Relaxed structures: MnFe3

Films of MnFe3 with (11-20) faces were cut to different thicknesses. Each has the bulk's composition, and bare surfaces. The in-plane lattice was held at the bulk's, and all atoms relaxed.

MnFe3 (P-6m2), relaxed in PBEsol (GPAW):
{"group": "P-6m2", "cell": {"a": 2.447, "c": 7.754}, "sites": [["Fe", "1f", "2/3", "1/3", 0.5], ["Fe", "2h", "1/3", "2/3", 0.2505], ["Mn", "1e", "2/3", "1/3", 0]]}

The (11-20) surface of MnFe3 (P-6m2), 3.7 Å film, relaxed in PBEsol (GPAW) (doubtful):
12
Lattice="7.7537 0 0 0 4.2378 0 0 0 15.4356" pbc="T T F"
Fe 1.949 1.52 6.599
Fe 5.804 1.52 6.599
Mn 0 2.708 6.588
Fe 3.877 2.698 6.636
Fe 3.877 0.556 7.718
Mn 0 0.694 7.718
Fe 1.859 3.644 7.718
Fe 5.895 3.644 7.718
Fe 1.949 1.52 8.837
Fe 5.804 1.52 8.837
Mn 0 2.708 8.847
Fe 3.877 2.698 8.8

The (11-20) surface of MnFe3 (P-6m2), 4.9 Å film, relaxed in PBEsol (GPAW) (doubtful):
16
Lattice="7.7537 0 0 0 4.2378 0 0 0 16.6535" pbc="T T F"
Mn 0 2.379 6.617
Fe 3.877 3.947 6.587
Fe 1.946 1.07 6.69
Fe 5.808 1.07 6.69
Mn 0 0.34 7.691
Fe 3.877 1.797 7.725
Fe 1.949 3.175 7.661
Fe 5.805 3.175 7.661
Fe 3.877 3.916 8.928
Fe 1.949 1.056 8.993
Fe 5.805 1.056 8.993
Mn 0 2.459 8.962
Mn 0 0.26 10.036
Fe 1.946 3.189 9.964
Fe 5.808 3.189 9.964
Fe 3.877 1.828 10.066

The (11-20) surface of MnFe3 (P-6m2), 6.1 Å film, relaxed in PBEsol (GPAW) (doubtful):
20
Lattice="7.7537 0 0 0 4.2378 0 0 0 17.8713" pbc="T T F"
Fe 1.958 0.629 6.588
Fe 5.795 0.629 6.588
Fe 3.877 3.594 6.604
Mn 0 3.653 6.575
Mn 0 1.446 7.685
Fe 3.877 1.479 7.718
Fe 1.91 2.761 7.707
Fe 5.844 2.761 7.707
Fe 1.935 0.669 8.936
Fe 5.818 0.669 8.936
Mn 0 3.576 8.936
Fe 3.877 3.562 8.936
Mn 0 1.446 10.187
Fe 3.877 1.479 10.154
Fe 1.91 2.761 10.165
Fe 5.844 2.761 10.165
Fe 1.958 0.629 11.283
Fe 5.795 0.629 11.283
Fe 3.877 3.594 11.268
Mn 0 3.653 11.296

The (11-20) surface of MnFe3 (P-6m2), 7.3 Å film, relaxed in PBEsol (GPAW) (doubtful):
24
Lattice="7.7537 0 0 0 4.2378 0 0 0 19.0891" pbc="T T F"
Fe 1.976 0.662 6.579
Fe 5.777 0.662 6.579
Mn 0 3.609 6.586
Fe 3.877 3.558 6.582
Mn 0 1.405 7.634
Fe 3.877 1.473 7.725
Fe 1.922 2.788 7.704
Fe 5.832 2.788 7.704
Fe 1.929 0.695 8.926
Fe 5.825 0.695 8.926
Mn 0 3.543 8.931
Fe 3.877 3.548 8.921
Mn 0 1.425 10.158
Fe 3.877 1.429 10.168
Fe 1.929 2.814 10.163
Fe 5.825 2.814 10.163
Fe 1.922 0.669 11.385
Fe 5.832 0.669 11.385
Fe 3.877 3.592 11.364
Mn 0 3.524 11.455
Fe 3.877 1.439 12.507
Mn 0 1.49 12.503
Fe 1.976 2.781 12.51
Fe 5.777 2.781 12.51
